Relaxed structures: Al6PAs4Sb

In Al6PAs4Sb, one Sb atom in 4 was replaced by Ge, Se or Te. All runs used one cell of 48 atoms, in which the atoms and the lattice relaxed.

Al6PAs4Sb (Pm), relaxed in r2SCAN:
{"group": "Pm", "cell": {"a": 7.013, "b": 4.048, "c": 9.922, "beta": 90.1}, "sites": [["Al", "1a", 0.0164, 0, 0.013], ["Al", "1a", 0.3268, 0, 0.6629], ["Al", "1a", 0.6642, 0, 0.3289], ["Al", "1b", 0.1692, 0.5, 0.3437], ["Al", "1b", 0.4844, 0.5, 0.0022], ["Al", "1b", 0.84, 0.5, 0.6501], ["As", "1a", 0.0042, 0, 0.2607], ["As", "1a", 0.3326, 0, 0.9132], ["As", "1a", 0.6629, 0, 0.5765], ["As", "1b", 0.4951, 0.5, 0.2499], ["P", "1b", 0.1703, 0.5, 0.5839], ["Sb", "1b", 0.8339, 0.5, 0.9151]]}

Al6PAs4Sb (Pm), relaxed in PBEsol:
{"group": "Pm", "cell": {"a": 7.002, "b": 4.043, "c": 9.909, "beta": 90.13}, "sites": [["Al", "1a", 0.0166, 0, 0.0133], ["Al", "1a", 0.3266, 0, 0.6627], ["Al", "1a", 0.6641, 0, 0.3287], ["Al", "1b", 0.1693, 0.5, 0.3442], ["Al", "1b", 0.4843, 0.5, 0.0019], ["Al", "1b", 0.8403, 0.5, 0.6499], ["As", "1a", 0.0042, 0, 0.2612], ["As", "1a", 0.3326, 0, 0.9127], ["As", "1a", 0.6627, 0, 0.5765], ["As", "1b", 0.4948, 0.5, 0.2497], ["P", "1b", 0.1705, 0.5, 0.5842], ["Sb", "1b", 0.834, 0.5, 0.915]]}

Ge substituting for Sb in Al6PAs4Sb (Pm), 1 in 4, relaxed in r2SCAN:
48
Lattice="-7.0394 7.9759 -0.0166 -7.0394 -7.9759 -0.0166 7.0628 0 9.9514" pbc="T T T"
Al -10.682 -1.99 0.006
Al -3.643 -1.998 0.022
Al -10.67 1.994 0.001
Al -6.95 -7.793 0.093
Al -6.95 -4.171 0.093
Al -6.883 -0.027 0.133
Al -6.883 4.015 0.133
As -3.557 -5.982 2.472
As -3.549 -1.995 2.476
As -3.553 1.994 2.455
As -3.549 5.983 2.476
As -7.014 -4.001 2.55
As -7.013 -0.003 2.575
As 0.025 0.013 2.567
As -7.013 3.991 2.575
Al -2.355 -3.993 3.279
Al -9.394 0.005 3.262
Al -2.352 0.011 3.264
Al -2.352 3.977 3.264
Al -5.84 -5.982 3.414
Al -5.836 -2.005 3.395
Al -5.829 1.994 3.406
Al -5.836 5.993 3.395
As -2.358 -4.007 5.73
As -9.397 0.019 5.713
As -2.363 -0.003 5.721
As -2.363 3.991 5.721
P -5.833 -1.994 5.778
P 1.206 -1.994 5.795
P -5.845 1.994 5.787
P 1.215 1.994 5.808
Al -1.111 -2.006 6.448
Al -1.102 1.994 6.443
Al -1.111 5.994 6.448
Al -1.102 -5.982 6.588
Al -4.713 -3.981 6.58
Al -4.724 0.01 6.571
Al 2.327 -0.007 6.596
Al -4.724 3.978 6.571
Ge -1.213 -5.982 9.037
As 2.339 -3.996 9.072
Sb -1.158 -2.054 9.085
As -4.701 0.008 9.055
As 2.374 0.015 9.078
Sb -1.155 1.994 9.079
As 2.374 3.973 9.078
Sb -1.158 6.042 9.085
Al 3.567 1.994 9.935

Ge substituting for Sb in Al6PAs4Sb (Pm), 1 in 4, relaxed in PBEsol:
48
Lattice="-7.0309 7.9586 -0.0149 -7.0309 -7.9586 -0.0149 7.052 0 9.9405" pbc="T T T"
Al -10.668 -1.988 0.005
Al -3.637 -1.992 0.02
Al -10.658 1.99 -0.002
Al -6.94 -7.766 0.1
Al -6.94 -4.172 0.1
Al -6.876 -0.029 0.138
Al -6.876 4.009 0.138
As -3.559 -5.969 2.465
As -3.548 -1.989 2.471
As -3.554 1.99 2.451
As -3.548 5.969 2.471
As -7.007 -3.991 2.554
As -7.007 -0.003 2.579
As 0.024 0.012 2.569
As -7.007 3.982 2.579
Al -2.356 -3.984 3.273
Al -9.387 0.005 3.258
Al -2.35 0.011 3.262
Al -2.35 3.968 3.262
Al -5.834 -5.969 3.419
Al -5.828 -2 3.398
Al -5.823 1.99 3.408
Al -5.828 5.98 3.398
As -2.358 -4.001 5.724
As -9.389 0.021 5.709
As -2.363 -0.004 5.718
As -2.363 3.983 5.718
P -5.826 -1.99 5.778
P 1.205 -1.99 5.792
P -5.837 1.99 5.784
P 1.216 1.99 5.807
Al -1.107 -2.003 6.443
Al -1.098 1.99 6.436
Al -1.107 5.982 6.443
Al -1.096 -5.969 6.575
Al -4.709 -3.972 6.574
Al -4.72 0.009 6.564
Al 2.322 -0.007 6.589
Al -4.72 3.97 6.564
Ge -1.217 -5.969 9.021
As -4.699 0.005 9.042
As 2.332 -3.984 9.056
Sb -1.155 -2.057 9.078
As 2.368 0.018 9.064
Sb -1.155 1.99 9.069
As 2.368 3.961 9.064
Sb -1.155 6.036 9.078
Al 3.56 1.99 9.926

Se substituting for Sb in Al6PAs4Sb (Pm), 1 in 4, relaxed in r2SCAN:
48
Lattice="-6.9927 8.0469 0.003 -6.9927 -8.0469 0.003 6.9885 0 9.8775" pbc="T T T"
Al -3.627 -2.051 0.041
Al -10.619 -1.972 0.043
Al -10.59 2.012 0.034
Al -3.56 2.012 0.018
Al -6.928 -8.004 0.108
Al -6.928 -4.066 0.108
Al -6.838 -0.001 0.142
Al -6.838 4.024 0.142
As -3.53 -6.035 2.479
As -3.526 -2.034 2.487
As 0.006 0.029 2.548
As -3.51 2.012 2.46
As -3.526 6.057 2.487
As -6.987 -4.052 2.551
As -6.958 -0.004 2.586
As -6.958 4.028 2.586
Al -2.334 -4.043 3.275
Al -9.327 0.02 3.278
Al -2.357 -0.01 3.257
Al -2.357 4.033 3.257
Al -5.805 -6.035 3.404
Al -5.812 -2.03 3.381
Al -5.813 2.012 3.398
Al -5.812 6.054 3.381
As -2.348 -4.03 5.741
As -9.341 0.007 5.744
As -2.364 0.003 5.702
As -2.364 4.021 5.702
P -5.81 -2.026 5.758
P 1.182 -1.998 5.755
P -5.817 2.012 5.794
P 1.183 2.012 5.77
Al -1.114 -6.035 6.438
Al -1.11 -1.999 6.417
Al -1.117 2.012 6.42
Al -1.11 6.022 6.417
Al -4.716 -4.027 6.538
Al -4.717 -0.011 6.528
Al 2.276 0.004 6.535
Al -4.717 4.034 6.528
Se -1.168 -6.035 9.043
As 2.273 -4.056 9.006
Sb -1.178 -2.015 9.039
As -4.719 0.033 9.009
As 2.376 0.001 9.014
Sb -1.154 2.012 9.043
As 2.376 4.022 9.014
Sb -1.178 6.038 9.039

Se substituting for Sb in Al6PAs4Sb (Pm), 1 in 4, relaxed in PBEsol:
48
Lattice="-6.981 8.0454 0.0058 -6.981 -8.0454 0.0058 6.9727 0 9.8697" pbc="T T T"
Al -3.623 -2.057 0.042
Al -10.604 -1.966 0.048
Al -10.573 2.011 0.036
Al -3.55 2.011 0.018
Al -6.921 -7.999 0.112
Al -6.921 -4.069 0.112
Al -6.82 -0.001 0.146
Al -6.82 4.023 0.146
As -3.526 -6.034 2.477
As -3.522 -2.034 2.488
As -3.507 2.011 2.462
As -3.522 6.056 2.488
As -6.975 -4.052 2.556
As -6.945 -0.004 2.59
As 0.006 0.03 2.551
As -6.945 4.027 2.59
Al -2.331 -4.042 3.273
Al -9.312 0.02 3.279
Al -2.355 -0.01 3.256
Al -2.355 4.033 3.256
Al -5.796 -6.034 3.411
Al -5.807 -2.031 3.385
Al -5.805 2.011 3.404
Al -5.807 6.054 3.385
As -2.35 -4.028 5.739
As -9.33 0.005 5.745
As -2.364 0.004 5.7
As -2.364 4.019 5.7
P -5.8 -2.025 5.759
P 1.181 -1.998 5.753
P -5.806 2.011 5.796
P 1.181 2.011 5.771
Al -1.117 -6.034 6.441
Al -1.111 -1.998 6.41
Al -1.117 2.011 6.416
Al -1.111 6.02 6.41
Al -4.713 -4.026 6.536
Al -4.714 -0.011 6.525
Al 2.268 0.003 6.531
Al -4.714 4.034 6.525
Se -1.171 -6.034 9.034
As 2.263 -4.058 8.995
Sb -1.18 -2.011 9.033
As -4.718 0.035 9
As 2.375 -0.002 9.004
Sb -1.153 2.011 9.038
As 2.375 4.024 9.004
Sb -1.18 6.034 9.033

Te substituting for Sb in Al6PAs4Sb (Pm), 1 in 4, relaxed in r2SCAN:
48
Lattice="-7.0201 8.0734 0.0024 -7.0201 -8.0734 0.0024 7.0167 0 9.9067" pbc="T T T"
Al -10.646 -2.004 0.039
Al -3.626 -2.032 0.037
Al -10.627 2.018 0.036
Al -6.894 0.001 0.141
Al -3.698 2.018 0.052
Al -6.894 4.036 0.141
Al -6.873 -3.975 0.163
Al -6.873 8.012 0.163
As -3.542 -6.055 2.485
As -3.546 -2.028 2.487
As -3.536 2.018 2.487
As -3.546 6.065 2.487
As -7.003 -4.049 2.596
As -6.991 -0.003 2.593
As 0.017 0.012 2.594
As -6.991 4.039 2.593
Al -2.352 -4.043 3.265
Al -9.372 0.006 3.267
Al -2.366 -0.011 3.268
Al -2.366 4.048 3.268
Al -5.82 -6.055 3.415
Al -5.831 -2.021 3.407
Al -5.837 2.018 3.406
Al -5.831 6.058 3.407
As -2.369 -4.03 5.728
As -9.389 -0.007 5.731
As -2.369 0.001 5.719
As -2.369 4.036 5.719
P -5.83 -2.026 5.783
P 1.19 -2.011 5.781
P -5.825 2.018 5.794
P 1.184 2.018 5.785
Al -1.118 -6.055 6.34
Al -1.111 -2.01 6.429
Al -1.121 2.018 6.436
Al -1.111 6.047 6.429
Al -4.731 -0.011 6.548
Al 2.281 0.006 6.549
Al -4.731 4.048 6.548
Al -4.739 -4.043 6.551
As 2.326 -4.052 9.035
As -4.694 0.015 9.037
As 2.344 -0.01 9.036
As 2.344 4.047 9.036
Te -1.17 -6.055 9.066
Sb -1.181 -2.014 9.058
Sb -1.164 2.018 9.065
Sb -1.181 6.051 9.058

Te substituting for Sb in Al6PAs4Sb (Pm), 1 in 4, relaxed in PBEsol:
48
Lattice="-7.0058 8.069 0.0057 -7.0058 -8.069 0.0057 6.9978 0 9.8935" pbc="T T T"
Al -10.627 -1.999 0.044
Al -3.621 -2.036 0.038
Al -10.605 2.017 0.04
Al -6.875 0 0.146
Al -3.691 2.017 0.052
Al -6.875 4.034 0.146
Al -6.86 -3.973 0.167
Al -6.86 8.007 0.167
As -3.537 -6.052 2.483
As -3.541 -2.029 2.486
As -3.53 2.017 2.488
As -3.541 6.064 2.486
As -6.99 -4.048 2.602
As -6.976 -0.003 2.596
As 0.015 0.013 2.596
As -6.976 4.037 2.596
Al -2.348 -4.042 3.263
Al -9.353 0.007 3.269
Al -2.364 -0.012 3.265
Al -2.364 4.047 3.265
Al -5.811 -6.052 3.42
Al -5.823 -2.021 3.41
Al -5.827 2.017 3.411
Al -5.823 6.056 3.41
As -2.369 -4.026 5.725
As -9.375 -0.009 5.73
As -2.369 0.002 5.715
As -2.369 4.033 5.715
P -5.819 -2.025 5.783
P 1.187 -2.009 5.777
P -5.812 2.017 5.795
P 1.181 2.017 5.783
Al -1.12 -6.052 6.333
Al -1.111 -2.008 6.419
Al -1.122 2.017 6.428
Al -1.111 6.042 6.419
Al -4.734 -4.04 6.546
Al -4.727 -0.012 6.542
Al 2.271 0.006 6.541
Al -4.727 4.046 6.542
As 2.318 -4.053 9.018
Sb -1.184 -2.01 9.046
As -4.688 0.018 9.024
As 2.34 -0.013 9.021
As 2.34 4.047 9.021
Sb -1.184 6.045 9.046
Te -1.172 -6.052 9.054
Sb -1.162 2.017 9.055
